Relaxed structures: SrZnBiH

In SrZnBiH, a fraction x of the Bi atoms was replaced by As. Every composition used one cell of 12 atoms with 3 of these sites, and the atoms and the lattice relaxed.

SrZnBiH (P3m1), relaxed in LDA+U (VASP):
{"group": "P3m1", "cell": {"a": 4.437, "c": 4.878}, "sites": [["Bi", "1c", "2/3", "1/3", 0.4562], ["H", "1b", "1/3", "2/3", 0.9501], ["Sr", "1a", 0, 0, 0.9993], ["Zn", "1b", "1/3", "2/3", 0.6098]]}

SrZnBiH (P3m1), relaxed in r2SCAN+SOC (our DFT code):
{"group": "P3m1", "cell": {"a": 4.527, "c": 5.073}, "sites": [["Bi", "1c", "2/3", "1/3", 0.5431], ["H", "1b", "1/3", "2/3", 0.0567], ["Sr", "1a", 0, 0, 0.9957], ["Zn", "1b", "1/3", "2/3", 0.389]]}

SrZnBiH (P3m1), relaxed in LDA (SIESTA):
{"group": "P3m1", "cell": {"a": 4.46, "c": 4.842}, "sites": [["Bi", "1c", "2/3", "1/3", 0.5521], ["H", "1b", "1/3", "2/3", 0.0431], ["Sr", "1a", 0, 0, 0.0001], ["Zn", "1b", "1/3", "2/3", 0.3892]]}

Sr3Zn3Bi2AsH3 (R3), relaxed in PBEsol (our DFT code):
{"group": "R3", "cell": {"a": 7.597, "c": 14.724}, "sites": [["As", "3a", 0, 0, 0.1479], ["Bi", "3a", 0, 0, 0.4853], ["Bi", "3a", 0, 0, 0.8235], ["H", "9b", 0.0032, 0.6857, 0.3152], ["Sr", "9b", 0.0174, 0.3408, 0.6711], ["Zn", "9b", 0.0039, 0.695, 0.2]]}

Sr3Zn3Bi2AsH3 (R3), relaxed in r2SCAN (our DFT code):
{"group": "R3", "cell": {"a": 7.651, "c": 15.074}, "sites": [["As", "3a", 0, 0, 0.1482], ["Bi", "3a", 0, 0, 0.4874], ["Bi", "3a", 0, 0, 0.8249], ["H", "9b", 0.0024, 0.6876, 0.3123], ["Sr", "9b", 0.017, 0.3403, 0.6725], ["Zn", "9b", 0.0038, 0.6956, 0.2002]]}

Sr3Zn3Bi2AsH3 (R3), relaxed in LDA+U (VASP):
{"group": "R3", "cell": {"a": 7.499, "c": 14.462}, "sites": [["As", "3a", 0, 0, 0.1506], ["Bi", "3a", 0, 0, 0.487], ["Bi", "3a", 0, 0, 0.8241], ["H", "9b", 0.0029, 0.6836, 0.3145], ["Sr", "9b", 0.0153, 0.3404, 0.6707], ["Zn", "9b", 0.0033, 0.6945, 0.1993]]}

Sr3Zn3Bi2AsH3 (R3), relaxed in r2SCAN+SOC (our DFT code):
{"group": "R3", "cell": {"a": 7.653, "c": 15.045}, "sites": [["As", "3a", 0, 0, 0.8151], ["Bi", "3a", 0, 0, 0.1539], ["Bi", "3a", 0, 0, 0.4913], ["H", "9b", 0.0026, 0.6869, 0.979], ["Sr", "9b", 0.0166, 0.3403, 0.3394], ["Zn", "9b", 0.0038, 0.6955, 0.8667]]}

Sr3Zn3Bi2AsH3 (R3), relaxed in LDA (SIESTA):
{"group": "R3", "cell": {"a": 7.55, "c": 14.349}, "sites": [["As", "3a", 0, 0, 0.1477], ["Bi", "3a", 0, 0, 0.4838], ["Bi", "3a", 0, 0, 0.8215], ["H", "9b", 0.0034, 0.6834, 0.317], ["Sr", "9b", 0.0162, 0.3413, 0.6706], ["Zn", "9b", 0.0038, 0.6935, 0.1998]]}

Sr3Zn3BiAs2H3 (R3), relaxed in PBEsol (our DFT code):
{"group": "R3", "cell": {"a": 7.416, "c": 14.494}, "sites": [["As", "3a", 0, 0, 0.1496], ["As", "3a", 0, 0, 0.8225], ["Bi", "3a", 0, 0, 0.4894], ["H", "9b", 0.0166, 0.6769, 0.9809], ["Sr", "9b", 0.0055, 0.3486, 0.3405], ["Zn", "9b", 0.0259, 0.6884, 0.8633]]}

Sr3Zn3BiAs2H3 (R3), relaxed in r2SCAN (our DFT code):
{"group": "R3", "cell": {"a": 7.466, "c": 14.839}, "sites": [["As", "3a", 0, 0, 0.4893], ["As", "3a", 0, 0, 0.8172], ["Bi", "3a", 0, 0, 0.1579], ["H", "9b", 0.0175, 0.6787, 0.6449], ["Sr", "9b", 0.0056, 0.3481, 0.0085], ["Zn", "9b", 0.0262, 0.6889, 0.5303]]}

Sr3Zn3BiAs2H3 (R3), relaxed in LDA+U (VASP):
{"group": "R3", "cell": {"a": 7.314, "c": 14.22}, "sites": [["As", "3a", 0, 0, 0.4912], ["As", "3a", 0, 0, 0.8196], ["Bi", "3a", 0, 0, 0.1572], ["H", "9b", 0.0144, 0.6758, 0.6469], ["Sr", "9b", 0.0045, 0.3467, 0.0064], ["Zn", "9b", 0.0254, 0.6887, 0.5292]]}

Sr3Zn3BiAs2H3 (R3), relaxed in r2SCAN+SOC (our DFT code):
{"group": "R3", "cell": {"a": 7.466, "c": 14.822}, "sites": [["As", "3a", 0, 0, 0.1507], ["As", "3a", 0, 0, 0.8227], ["Bi", "3a", 0, 0, 0.491], ["H", "9b", 0.017, 0.6783, 0.9783], ["Sr", "9b", 0.0055, 0.3478, 0.3419], ["Zn", "9b", 0.0261, 0.6889, 0.8636]]}

SrZnAsH (P3m1), relaxed in HSE06 (our DFT code):
{"group": "P3m1", "cell": {"a": 4.225, "c": 4.849}, "sites": [["As", "1c", "2/3", "1/3", 0.5325], ["H", "1b", "1/3", "2/3", 0.0615], ["Sr", "1a", 0, 0, 0.9709], ["Zn", "1b", "1/3", "2/3", 0.4196]]}

SrZnAsH (P3m1), relaxed in LDA+U (VASP):
{"group": "P3m1", "cell": {"a": 4.122, "c": 4.622}, "sites": [["As", "1c", "2/3", "1/3", 0.525], ["H", "1b", "1/3", "2/3", 0.0582], ["Sr", "1a", 0, 0, 0.978], ["Zn", "1b", "1/3", "2/3", 0.4232]]}

SrZnAsH (P3m1), relaxed in r2SCAN+SOC (our DFT code):
{"group": "P3m1", "cell": {"a": 4.208, "c": 4.839}, "sites": [["As", "1c", "2/3", "1/3", 0.469], ["H", "1b", "1/3", "2/3", 0.9357], ["Sr", "1a", 0, 0, 0.0289], ["Zn", "1b", "1/3", "2/3", 0.582]]}
